Zr3MoHf2Ta2C4N4 (C2/m)

Zr3MoHf2Ta2C4N4 was derived from TiHfCN (C2/m; itself made from TiN by substitution) by making a 2 + 2 superlattice of Hf and Ta (001) planes (on the ordered crystal's own axes), then replacing Ti by Zr, then replacing 25% of the Zr by Mo in an ordered pattern.

How was it computed?
We optimised the atoms and lattice with plane-wave r2SCAN in our DFT code, keeping the symmetry. We then ran the hybrid HSE06 (our DFT code) on the result. For comparison we relaxed it with PBEsol (our DFT code).

Computing times, on virtual CPUs of a shared AMD EPYC server
Method | k-points | One run
r2SCAN (our DFT code) | 10×10×3 | 3.8 min on 1 CPU
r2SCAN (VASP) | 10×10×3 | not given
PBEsol (our DFT code) | 10×10×3 | 96 s on 1 CPU
HSE06 (our DFT code) | 10×10×3 | 3.9 min on 12 CPUs
One run is the wall time to compute the 16-atom cell from scratch, at fixed geometry with those k-points, plus any analysis of its bands, orbitals and charges, which differs between methods.

The formation energy's elemental references include diamond-cubic C. HSE06 tends to make a metal's bands too wide and its moments too large, so a GGA is often nearer to measurement. The density of states is a broadened average over interpolated bands, and can be 20% or more from the value at the Fermi level itself.

Where are the atoms?
The crystal is monoclinic (C2/m). Its primitive cell in extended XYZ format, in Å:
16
Lattice="3.1902 0 0 -1.5951 5.3195 -0.0324 0 1.8845 10.995" pbc="T T T"
C 1.595 1.445 0.672
C 1.595 2.453 6.188
C 0 4.751 4.775
C 0 5.759 10.29
N 0 1.95 3.409
N 0 2.923 8.893
N 1.595 4.281 2.069
N 1.595 5.254 7.554
Mo 0 0 0
Zr 0 0.942 5.497
Zr 0 5.749 2.672
Zr 1.595 1.455 8.291
Ta 1.595 3.366 4.202
Ta 0 3.838 6.761
Hf 1.595 4.316 9.642
Hf 0 2.888 1.321

What does the calculation predict?
Property | r2SCAN | HSE06 | PBEsol
Formation energy (eV/atom) | −1.251 | n/a | −1.203
Volume per atom (Å³) | 11.67 | n/a | 11.43
Density of states within 0.4 eV of E_F (states/eV per atom) | 0.30 | 0.24 | 0.31

It has no band gap in r2SCAN, and the states at the Fermi level are mainly Ta d, Mo d and Zr d. It has none in HSE06 either.

What is known of its stability?
At 0 K, PBEsol finds no imaginary vibration at the zone centre, though the machine-learned potential PET-MAD-S 1.6 finds it unstable, with imaginary vibration in a supercell of 32 atoms (down to 169i cm⁻¹).